Relaxed structures: CuFeCl4

Biaxial strain was applied to a sheet of CuFeCl4 in its plane. Positive strain is tensile. Only the atoms relaxed in the strained cells.

A sheet of CuFeCl4, spin-polarized, relaxed in PBEsol (GPAW):
6
Lattice="6.2868 0 0 0 3.4066 0 0 0 15.848" pbc="T T F"
Cl 2.267 0 6.487
Cl 5.234 1.703 6.686
Cu 0 0 7.924
Fe 3.143 1.703 7.924
Cl 1.052 1.703 9.162
Cl 4.019 0 9.361

A sheet of CuFeCl4, -0.5% biaxial strain in its plane, spin-polarized, relaxed in PBEsol (GPAW):
6
Lattice="6.2538 0 0 0 3.3894 0 0 0 15.848" pbc="T T F"
Cl 2.247 0 6.484
Cl 5.207 1.695 6.674
Cu 0 0 7.924
Fe 3.127 1.695 7.924
Cl 1.047 1.695 9.174
Cl 4.007 0 9.364

A sheet of CuFeCl4, +0.5% biaxial strain in its plane, spin-polarized, relaxed in PBEsol (GPAW):
6
Lattice="6.3166 0 0 0 3.4234 0 0 0 15.848" pbc="T T F"
Cl 2.288 0 6.49
Cl 5.258 1.712 6.699
Cu 0 0 7.924
Fe 3.158 1.712 7.924
Cl 1.058 1.712 9.149
Cl 4.029 0 9.358

A sheet of CuFeCl4, +1% biaxial strain in its plane, spin-polarized, relaxed in PBEsol (GPAW):
6
Lattice="6.348 0 0 0 3.4405 0 0 0 15.848" pbc="T T F"
Cl 2.309 0 6.493
Cl 5.283 1.72 6.711
Cu 0 0 7.924
Fe 3.174 1.72 7.924
Cl 1.065 1.72 9.137
Cl 4.039 0 9.355
